Relaxed structures: Zr2Si

The crystal structure of Zr2Si was changed from I4/mcm to P63/mmc or I4/mmm. The composition was held, and the atoms and the lattice relaxed within each structure's symmetry.

Zr2Si (I4/mcm), relaxed in r2SCAN+D3(BJ) (our DFT code):
{"group": "I4/mcm", "cell": {"a": 6.591, "c": 5.275}, "sites": [["Si", "4a", 0, 0, 0.25], ["Zr", "8h", 0.1574, 0.3426, 0.5]]}

Zr2Si (P63/mmc), relaxed in r2SCAN (our DFT code):
{"group": "P6_3/mmc", "cell": {"a": 4.792, "c": 5.716}, "sites": [["Si", "2d", "1/3", "2/3", 0.75], ["Zr", "2a", 0, 0, 0], ["Zr", "2c", "1/3", "2/3", 0.25]]}

Zr2Si (P63/mmc), relaxed in PBEsol (our DFT code):
{"group": "P6_3/mmc", "cell": {"a": 4.752, "c": 5.65}, "sites": [["Si", "2d", "1/3", "2/3", 0.75], ["Zr", "2a", 0, 0, 0], ["Zr", "2c", "1/3", "2/3", 0.25]]}

Zr2Si (P63/mmc), relaxed in r2SCAN+D3(BJ) (our DFT code):
{"group": "P6_3/mmc", "cell": {"a": 4.766, "c": 5.68}, "sites": [["Si", "2d", "1/3", "2/3", 0.75], ["Zr", "2a", 0, 0, 0], ["Zr", "2c", "1/3", "2/3", 0.25]]}

Zr2Si (P63/mmc), relaxed in OFR2 (VASP):
{"group": "P6_3/mmc", "cell": {"a": 4.77, "c": 5.676}, "sites": [["Si", "2d", "1/3", "2/3", 0.75], ["Zr", "2a", 0, 0, 0], ["Zr", "2c", "1/3", "2/3", 0.25]]}

Zr2Si (I4/mmm), relaxed in r2SCAN (our DFT code):
{"group": "I4/mmm", "cell": {"a": 3.912, "c": 15.292}, "sites": [["Si", "4e", 0, 0, 0.3617], ["Zr", "4c", 0, 0.5, 0], ["Zr", "4e", 0, 0, 0.1803]]}

Zr2Si (I4/mmm), relaxed in PBEsol (our DFT code):
{"group": "I4/mmm", "cell": {"a": 3.873, "c": 15.167}, "sites": [["Si", "4e", 0, 0, 0.3617], ["Zr", "4c", 0, 0.5, 0], ["Zr", "4e", 0, 0, 0.1804]]}

Zr2Si (I4/mmm), relaxed in r2SCAN+D3(BJ) (our DFT code):
{"group": "I4/mmm", "cell": {"a": 3.889, "c": 15.221}, "sites": [["Si", "4e", 0, 0, 0.3616], ["Zr", "4c", 0, 0.5, 0], ["Zr", "4e", 0, 0, 0.1803]]}

Zr2Si (I4/mmm), relaxed in OFR2 (VASP):
{"group": "I4/mmm", "cell": {"a": 3.892, "c": 15.205}, "sites": [["Si", "4e", 0, 0, 0.3616], ["Zr", "4c", 0, 0.5, 0], ["Zr", "4e", 0, 0, 0.1803]]}
